Relaxed structures: TiPdSi2

Biaxial strain was applied to TiPdSi2 in the (001) plane. Positive strain is tensile. Indices refer to the conventional cell of the ordered crystal (Pmn21). The atoms and the rest of the lattice relaxed, so that the only stress is the imposed one.

TiPdSi2 (Pmn21), -1.5% biaxial strain in the (001) plane, relaxed in PBE (Quantum ESPRESSO):
{"group": "Pmn2_1", "cell": {"a": 3.857, "b": 5.785, "c": 5.149}, "sites": [["Pd", "2a", 0, 0.0969, 0.3664], ["Si", "2a", 0, 0.1809, 0.8543], ["Si", "2a", 0, 0.7101, 0.6429], ["Ti", "2a", 0, 0.5852, 0.1364]]}

TiPdSi2 (Pmn21), -3% biaxial strain in the (001) plane, relaxed in PBE (Quantum ESPRESSO):
{"group": "Pmn2_1", "cell": {"a": 3.798, "b": 5.697, "c": 5.23}, "sites": [["Pd", "2a", 0, 0.0989, 0.368], ["Si", "2a", 0, 0.1804, 0.8535], ["Si", "2a", 0, 0.7112, 0.6424], ["Ti", "2a", 0, 0.5867, 0.1361]]}

TiPdSi2 (Pmn21), -4.5% biaxial strain in the (001) plane, relaxed in PBE (Quantum ESPRESSO):
{"group": "Pmn2_1", "cell": {"a": 3.74, "b": 5.609, "c": 5.336}, "sites": [["Pd", "2a", 0, 0.1011, 0.3701], ["Si", "2a", 0, 0.1806, 0.8526], ["Si", "2a", 0, 0.7135, 0.6417], ["Ti", "2a", 0, 0.5881, 0.1356]]}

TiPdSi2 (Pmn21), -4.5% biaxial strain in the (001) plane, other dimensions held, relaxed in PBE (Quantum ESPRESSO):
{"group": "Pmn2_1", "cell": {"a": 3.74, "b": 5.609, "c": 5.083}, "sites": [["Pd", "2a", 0, 0.0995, 0.3689], ["Si", "2a", 0, 0.1817, 0.8553], ["Si", "2a", 0, 0.7085, 0.6411], ["Ti", "2a", 0, 0.5871, 0.1347]]}
